Relaxed structures: Zr6CI12

One point defect at a time was put into Zr6CI12: I vacancy (2-fold site); H interstitial. The perfect cell has 38 atoms. Its lattice was held, and the atoms relaxed.

Zr6CI12 (R-3), relaxed in HSE06:
{"group": "R-3", "cell": {"a": 14.894, "c": 10.552}, "sites": [["C", "3a", 0, 0, 0], ["I", "18f", 0.0308, 0.5884, 0.666], ["I", "18f", 0.0497, 0.173, 0.3086], ["Zr", "18f", 0.039, 0.1379, 0.878]]}

Zr6CI12 (R-3), relaxed in r2SCAN+rVV10:
{"group": "R-3", "cell": {"a": 14.587, "c": 10.06}, "sites": [["C", "3a", 0, 0, 0], ["I", "18f", 0.0226, 0.5862, 0.6665], ["I", "18f", 0.0511, 0.1773, 0.3239], ["Zr", "18f", 0.0405, 0.1423, 0.8707]]}

A neutral I vacancy (2-fold site) in Zr6CI12 (R-3), 38-atom cell, spin-polarized, relaxed in HSE06:
37
Lattice="7.4472 -4.2997 7.0349 -7.4472 -4.2997 7.0349 0 -8.5993 -7.0349" pbc="T T T"
I -1.696 -10.132 -3.799
I 2.076 -9.166 -3.742
I -3.564 -11.896 0.022
I 4.618 -10.019 0.042
I -1.098 -3.93 -0.021
I 0.549 -10.827 0.289
I -2.203 -7.959 0.295
I 1.668 -7.006 0.267
Zr 5.72 -12.437 1.192
Zr -6.256 -11.691 1.23
Zr 0.416 -1.802 1.245
Zr 1.78 -9.092 2.243
Zr -0.429 -6.809 2.247
Zr -1.296 -9.86 2.269
I 2.88 -11.468 3.53
C 0.035 -8.571 3.547
I 3.963 -7.583 3.508
I 1.095 -4.673 3.499
I -1.06 -12.489 3.566
I -3.888 -9.588 3.566
I -2.813 -5.689 3.555
Zr 0.482 -10.354 4.825
Zr -1.727 -8.073 4.837
Zr 1.366 -7.29 4.829
Zr -0.46 -15.454 5.703
Zr 6.096 -5.628 5.659
Zr -5.672 -4.833 5.702
I -1.615 -10.168 6.804
I 2.242 -9.231 6.787
I -0.516 -6.342 6.792
I 3.469 -5.368 6.911
I -4.612 -7.192 7.045
I 1.009 -13.331 7.126
I 0.567 -10.869 10.768
I -2.211 -7.96 10.755
I 1.667 -7.006 10.802
C -0.021 -8.676 13.958

A neutral I vacancy (2-fold site) in Zr6CI12 (R-3), 38-atom cell, spin-polarized, relaxed in PBEsol:
37
Lattice="7.1964 -4.1548 6.6876 -7.1964 -4.1548 6.6876 0 -8.3096 -6.6876" pbc="T T T"
I -1.642 -9.826 -3.447
I 2.113 -8.883 -3.427
I -3.305 -11.446 0.025
I 4.377 -9.575 0.046
I -1.091 -3.904 0.013
I 0.542 -10.526 0.126
I -2.194 -7.681 0.131
I 1.638 -6.728 0.116
Zr 5.483 -11.964 1.246
Zr -5.965 -11.218 1.256
Zr 0.441 -1.798 1.275
Zr -1.325 -9.596 2.071
Zr 1.775 -8.812 2.056
Zr -0.45 -6.52 2.064
I 2.909 -11.157 3.345
I 3.928 -7.29 3.335
I 1.066 -4.398 3.334
I -1.056 -12.213 3.365
I -3.918 -9.329 3.363
C 0.009 -8.305 3.354
I -2.831 -5.419 3.366
Zr 0.473 -10.095 4.632
Zr -1.767 -7.802 4.641
Zr 1.34 -7.015 4.639
Zr -0.452 -14.845 5.386
Zr 5.854 -5.465 5.359
Zr -5.409 -4.68 5.374
I -1.623 -9.889 6.574
I 2.199 -8.942 6.577
I -0.54 -6.096 6.575
I 3.265 -5.19 6.632
I 1.053 -12.733 6.732
I -4.352 -7.03 6.702
I 0.55 -10.547 10.126
I -2.198 -7.668 10.133
I 1.652 -6.726 10.149
C -0.003 -8.358 13.308

A neutral I vacancy (2-fold site) in Zr6CI12 (R-3), 38-atom cell, spin-polarized, relaxed in r2SCAN:
37
Lattice="7.4093 -4.2777 6.8916 -7.4093 -4.2777 6.8916 0 -8.5555 -6.8916" pbc="T T T"
I -1.679 -10.076 -3.618
I 2.115 -9.123 -3.585
I -3.482 -11.817 0.019
I -1.109 -3.944 0.005
I 4.572 -9.916 0.053
I 0.549 -10.799 0.191
I -2.217 -7.911 0.198
I 1.672 -6.954 0.182
Zr 5.693 -12.339 1.23
Zr -6.19 -11.602 1.246
Zr 0.432 -1.811 1.275
Zr -1.32 -9.837 2.171
Zr 1.788 -9.062 2.153
Zr -0.44 -6.754 2.161
I 3.978 -7.536 3.437
I 1.09 -4.604 3.435
I -1.072 -12.487 3.476
I 2.909 -11.447 3.451
I -3.934 -9.567 3.478
C 0.023 -8.54 3.467
I -2.848 -5.631 3.472
Zr 0.476 -10.341 4.752
Zr -1.76 -8.036 4.762
Zr 1.362 -7.247 4.763
Zr 6.045 -5.605 5.53
Zr -0.455 -15.337 5.562
Zr -5.609 -4.814 5.555
I -1.641 -10.145 6.728
I 2.237 -9.202 6.724
I -0.535 -6.302 6.727
I 3.418 -5.334 6.812
I -4.548 -7.187 6.911
I 1.046 -13.203 6.964
I 0.555 -10.834 10.484
I -2.229 -7.904 10.481
I 1.677 -6.957 10.505
C -0.009 -8.626 13.682

A neutral I vacancy (2-fold site) in Zr6CI12 (R-3), 38-atom cell, spin-polarized, relaxed in r2SCAN+rVV10:
37
Lattice="7.2935 -4.2109 6.7069 -7.2935 -4.2109 6.7069 0 -8.4219 -6.7069" pbc="T T T"
I -1.661 -9.953 -3.436
I 2.138 -9.008 -3.417
I -3.368 -11.616 0.02
I 4.467 -9.713 0.048
I -1.104 -3.933 0
I 0.547 -10.667 0.11
I -2.211 -7.777 0.105
I 1.661 -6.825 0.095
Zr 5.587 -12.118 1.265
Zr -6.063 -11.387 1.27
Zr 0.439 -1.81 1.284
Zr -1.334 -9.707 2.067
Zr 1.781 -8.932 2.056
Zr -0.445 -6.622 2.063
I 3.964 -7.413 3.345
I 1.088 -4.484 3.348
I -1.078 -12.348 3.371
I 2.915 -11.302 3.364
I -3.951 -9.433 3.374
C 0.01 -8.415 3.366
I -2.844 -5.5 3.368
Zr 0.467 -10.214 4.656
Zr -1.775 -7.905 4.661
Zr 1.351 -7.124 4.664
Zr -0.448 -15.062 5.39
Zr 5.938 -5.524 5.366
Zr -5.497 -4.743 5.379
I -1.651 -10.012 6.613
I 2.219 -9.067 6.621
I -0.544 -6.179 6.614
I -4.434 -7.114 6.725
I 3.328 -5.248 6.663
I 1.067 -12.934 6.761
I 0.549 -10.692 10.138
I -2.226 -7.768 10.143
I 1.674 -6.823 10.155
C -0.003 -8.477 13.341

A neutral H interstitial in Zr6CI12 (R-3), 38-atom cell, spin-polarized, relaxed in HSE06:
39
Lattice="7.4472 -4.2997 7.0349 -7.4472 -4.2997 7.0349 0 -8.5993 -7.0349" pbc="T T T"
I -1.698 -10.208 -3.796
I 2.16 -9.251 -3.782
I -0.595 -6.371 -3.783
I -3.561 -11.885 0.017
I 4.587 -9.999 -0.024
I -1.129 -3.901 -0.011
I -2.305 -7.91 0.226
I 0.492 -10.769 0.256
I 1.573 -6.994 0.321
Zr 5.621 -12.392 1.286
Zr -6.181 -11.631 1.284
Zr 0.399 -1.775 1.269
Zr -1.432 -9.835 2.171
Zr -0.604 -6.757 2.23
Zr 1.72 -9.106 2.284
I 2.865 -11.636 3.324
I -1.086 -12.433 3.48
I -4.011 -9.589 3.468
C -0.101 -8.558 3.481
I 3.942 -7.402 3.452
I -2.992 -5.654 3.505
I 1.006 -4.722 3.531
H 2.07 -9.2 4.244
Zr 0.484 -10.329 4.74
Zr -1.88 -8.026 4.741
Zr 1.315 -7.365 4.793
Zr -0.484 -15.417 5.744
Zr 6.078 -5.567 5.723
Zr -5.734 -4.796 5.741
I -1.692 -10.168 6.664
I -0.59 -6.377 6.72
I 2.07 -9.216 6.931
I 1.044 -13.305 7.03
I -4.652 -7.188 7.015
I 3.478 -5.306 6.992
C 7.386 -4.298 7.028
I 0.502 -10.822 10.801
I -2.236 -7.923 10.794
I 1.618 -6.994 10.811

A neutral H interstitial in Zr6CI12 (R-3), 38-atom cell, spin-polarized, relaxed in PBEsol:
39
Lattice="7.1964 -4.1548 6.6876 -7.1964 -4.1548 6.6876 0 -8.3096 -6.6876" pbc="T T T"
I -1.68 -9.905 -3.477
I 2.143 -8.952 -3.46
I -0.602 -6.105 -3.462
I -3.317 -11.448 0.014
I 4.328 -9.582 -0.006
I -1.119 -3.889 -0.027
I 0.484 -10.483 0.12
I -2.296 -7.638 0.07
I 1.577 -6.74 0.14
Zr 5.374 -11.963 1.278
Zr -5.918 -11.184 1.289
Zr 0.408 -1.786 1.268
Zr -1.448 -9.554 2.003
Zr -0.577 -6.482 2.014
Zr 1.713 -8.811 2.106
I 2.783 -11.329 3.196
I -1.099 -12.134 3.347
I -4.015 -9.308 3.302
C -0.111 -8.27 3.303
I 3.936 -7.127 3.272
I -2.939 -5.389 3.322
I 1.013 -4.442 3.319
H 2.071 -8.893 4.081
Zr 0.461 -10.029 4.602
Zr -1.89 -7.767 4.576
Zr 1.319 -7.075 4.599
Zr -0.487 -14.817 5.399
Zr 5.831 -5.417 5.369
Zr -5.464 -4.645 5.392
I -1.688 -9.863 6.5
I -0.584 -6.091 6.498
I 3.246 -5.16 6.633
I 1.028 -12.72 6.689
I 2.057 -8.908 6.735
I -4.394 -7.026 6.67
C 7.15 -4.148 6.677
I 0.511 -10.507 10.133
I -2.211 -7.626 10.122
I 1.604 -6.708 10.146

A neutral H interstitial in Zr6CI12 (R-3), 38-atom cell, spin-polarized, relaxed in r2SCAN:
39
Lattice="7.4093 -4.2777 6.8916 -7.4093 -4.2777 6.8916 0 -8.5555 -6.8916" pbc="T T T"
I -1.706 -10.172 -3.638
I 2.171 -9.211 -3.626
I -0.598 -6.318 -3.624
I -3.492 -11.809 0.011
I 4.529 -9.913 -0.016
I -1.134 -3.929 -0.019
I -2.316 -7.868 0.13
I 0.489 -10.747 0.179
I 1.595 -6.961 0.222
Zr 5.569 -12.322 1.295
Zr -6.128 -11.552 1.294
Zr 0.402 -1.791 1.277
Zr -1.46 -9.806 2.092
Zr -0.594 -6.704 2.123
Zr 1.72 -9.064 2.213
I 2.859 -11.606 3.295
I -1.106 -12.413 3.427
I -4.055 -9.554 3.4
C -0.114 -8.51 3.409
I 3.996 -7.373 3.391
I -2.983 -5.592 3.425
I 1.025 -4.656 3.441
H 2.065 -9.144 4.174
Zr 0.476 -10.292 4.694
Zr -1.902 -7.993 4.678
Zr 1.338 -7.316 4.719
Zr -0.489 -15.306 5.591
Zr 6.024 -5.553 5.561
Zr -5.679 -4.775 5.586
I -1.707 -10.126 6.622
I -0.588 -6.317 6.647
I 3.413 -5.289 6.849
I 1.047 -13.183 6.89
I 2.1 -9.179 6.869
I -4.594 -7.184 6.873
C 7.346 -4.274 6.881
I 0.509 -10.783 10.498
I -2.245 -7.864 10.489
I 1.627 -6.937 10.511

A neutral H interstitial in Zr6CI12 (R-3), 38-atom cell, spin-polarized, relaxed in r2SCAN+rVV10:
39
Lattice="7.2935 -4.2109 6.7069 -7.2935 -4.2109 6.7069 0 -8.4219 -6.7069" pbc="T T T"
I -1.704 -10.031 -3.465
I 2.163 -9.071 -3.45
I -0.606 -6.186 -3.453
I -3.386 -11.616 0.007
I 4.418 -9.719 -0.019
I -1.139 -3.917 -0.025
I 0.483 -10.616 0.103
I -2.312 -7.742 0.051
I 1.595 -6.838 0.126
Zr 5.458 -12.12 1.291
Zr -6.013 -11.348 1.297
Zr 0.4 -1.79 1.28
Zr -1.468 -9.675 2.007
Zr -0.579 -6.576 2.018
Zr 1.709 -8.927 2.119
I 2.82 -11.466 3.223
I -1.114 -12.278 3.344
I -4.055 -9.42 3.321
C -0.116 -8.38 3.322
I 3.992 -7.251 3.282
I -2.954 -5.467 3.334
I 1.032 -4.526 3.341
H 2.065 -9.003 4.078
Zr 0.468 -10.161 4.615
Zr -1.9 -7.872 4.588
Zr 1.345 -7.184 4.615
Zr -0.486 -15.034 5.403
Zr 5.913 -5.481 5.372
Zr -5.561 -4.709 5.4
I -1.701 -9.988 6.534
I -0.581 -6.187 6.538
I 1.046 -12.917 6.706
I -4.486 -7.11 6.7
I 3.308 -5.213 6.66
C 7.236 -4.205 6.694
I 2.102 -9.038 6.757
I 0.515 -10.648 10.143
I -2.235 -7.729 10.127
I 1.624 -6.807 10.153
